Crystal record: LiLa2TaO6 (R-3)

The starting structure is a calculated one from the Alexandria database (agm004950952).

How was it computed?
We optimised the atoms and lattice with plane-wave PBEsol in our DFT code, keeping the symmetry. We then ran the hybrid HSE06 (VASP) and the hybrid HISS+SOC (our DFT code) on the result.

Computing times, on virtual CPUs of a shared AMD EPYC server
Method | k-points | One run
PBEsol (our DFT code) | 5×5×5 | 19 s on 1 CPU
r2SCAN (VASP) | 5×5×5 | not given
mBEEF (VASP) | 5×5×5 | not given
HISS+SOC (our DFT code) | 3×3×3 | 94 s on 2 CPUs
HSE06 (VASP) | 3×3×3 | not given
One run is the wall time to compute the 10-atom cell from scratch, at fixed geometry with those k-points, plus any analysis of its bands, orbitals and charges, which differs between methods. Semilocal runs correct the energies, forces and stresses of HISS+SOC (our DFT code) and HSE06 (VASP) for a coarse k-mesh, and a single run's time leaves them out.

HISS is a doubly range-separated hybrid on PBE, with exact exchange only at middle range. The HSE06 k-mesh is coarse, which can put its gap about 0.05 eV off.

Where are the atoms?
data_LiLa2TaO6
_symmetry_space_group_name_H-M 'R-3'
_symmetry_Int_Tables_number 148
_cell_length_a 5.665
_cell_length_b 5.665
_cell_length_c 13.414
_cell_angle_alpha 90
_cell_angle_beta 90
_cell_angle_gamma 120
loop_
_atom_site_label
_atom_site_fract_x
_atom_site_fract_y
_atom_site_fract_z
Li1 0 0 0
O1 0.0141 0.4224 0.2494
La1 0 0 0.2482
Ta1 0 0 0.5

Li has 6 O at 2.10 Å; La has 3 O at 2.35 Å; Ta has 6 O at 1.98 Å.

What does the calculation predict?
Property | Method and value
Band gap (eV) | PBEsol gives 3.93, HSE06 gives 5.67, HISS+SOC gives 6.49
Formation energy (eV/atom) | PBEsol gives −3.166
Volume per atom (Å³) | PBEsol gives 12.43
Harmonic-mean electron mass (m_e) | HSE06 gives 1.570
Harmonic-mean hole mass (m_e) | PBEsol gives 1.36, HSE06 gives 1.30, HISS+SOC gives 1.30
Highest TO phonon at Γ (cm⁻¹) | PBEsol gives 748

In PBEsol the valence edge is mainly O p; the conduction edge is mainly Ta d and La f.

What has been measured?
A sample of this composition has been made, with a cell that fits P21/c (Rodriguez et al., 2014).

What is known of its stability?
At 0 K, PBEsol finds it unstable, with imaginary vibration at the zone centre (down to 65i cm⁻¹).